Relaxed structures: Nb5Au2

One point defect at a time was put into Nb5Au2: Au-on-Nb antisite (next to 14 Nb); Nb-on-Au antisite. The perfect cell has 35 atoms. Its lattice was held, and the atoms relaxed.

A neutral Au-on-Nb antisite (next to 14 Nb) in Nb5Au2 (I4/mmm), 35-atom cell, relaxed in r2SCAN:
{"group": "I4/m", "cell": {"a": 7.545, "c": 21.96}, "sites": [["Au", "2a", 0, 0, 0], ["Au", "4e", 0, 0, 0.2857], ["Au", "16i", 0.0993, 0.3013, 0.214], ["Nb", "4e", 0, 0, 0.1446], ["Nb", "4e", 0, 0, 0.4252], ["Nb", "8h", 0.1001, 0.301, 0.5], ["Nb", "16i", 0.1004, 0.3041, 0.0747], ["Nb", "16i", 0.106, 0.2997, 0.3555]]}

A neutral Au-on-Nb antisite (next to 14 Nb) in Nb5Au2 (I4/mmm), 35-atom cell, relaxed in PBEsol:
{"group": "I4/m", "cell": {"a": 7.481, "c": 21.763}, "sites": [["Au", "2a", 0, 0, 0], ["Au", "4e", 0, 0, 0.2854], ["Au", "16i", 0.0993, 0.3012, 0.2142], ["Nb", "4e", 0, 0, 0.1444], ["Nb", "4e", 0, 0, 0.4252], ["Nb", "8h", 0.1, 0.3008, 0.5], ["Nb", "16i", 0.1004, 0.3043, 0.0747], ["Nb", "16i", 0.1055, 0.2996, 0.3553]]}

A neutral Nb-on-Au antisite in Nb5Au2 (I4/mmm), 35-atom cell, relaxed in r2SCAN:
{"group": "I4", "cell": {"a": 7.545, "c": 21.96}, "sites": [["Au", "2a", 0, 0, 0.5142], ["Au", "8c", 0.0993, 0.3031, 0.0139], ["Au", "8c", 0.1035, 0.3028, 0.5862], ["Nb", "2a", 0, 0, 0.0878], ["Nb", "2a", 0, 0, 0.2273], ["Nb", "2a", 0, 0, 0.373], ["Nb", "2a", 0, 0, 0.6543], ["Nb", "2a", 0, 0, 0.7988], ["Nb", "2a", 0, 0, 0.9419], ["Nb", "8c", 0.091, 0.2994, 0.7257], ["Nb", "8c", 0.1, 0.3018, 0.8744], ["Nb", "8c", 0.1004, 0.3018, 0.3008], ["Nb", "8c", 0.1007, 0.2964, 0.1552], ["Nb", "8c", 0.1053, 0.2989, 0.4444]]}

A neutral Nb-on-Au antisite in Nb5Au2 (I4/mmm), 35-atom cell, relaxed in PBEsol:
{"group": "I4", "cell": {"a": 7.481, "c": 21.763}, "sites": [["Au", "2a", 0, 0, 0.5147], ["Au", "8c", 0.0999, 0.304, 0.014], ["Au", "8c", 0.1037, 0.3029, 0.586], ["Nb", "2a", 0, 0, 0.0872], ["Nb", "2a", 0, 0, 0.2274], ["Nb", "2a", 0, 0, 0.3734], ["Nb", "2a", 0, 0, 0.6542], ["Nb", "2a", 0, 0, 0.799], ["Nb", "2a", 0, 0, 0.9425], ["Nb", "8c", 0.0918, 0.2994, 0.7256], ["Nb", "8c", 0.0999, 0.3017, 0.8743], ["Nb", "8c", 0.1005, 0.3015, 0.3008], ["Nb", "8c", 0.1007, 0.2964, 0.1554], ["Nb", "8c", 0.1051, 0.2988, 0.4443]]}
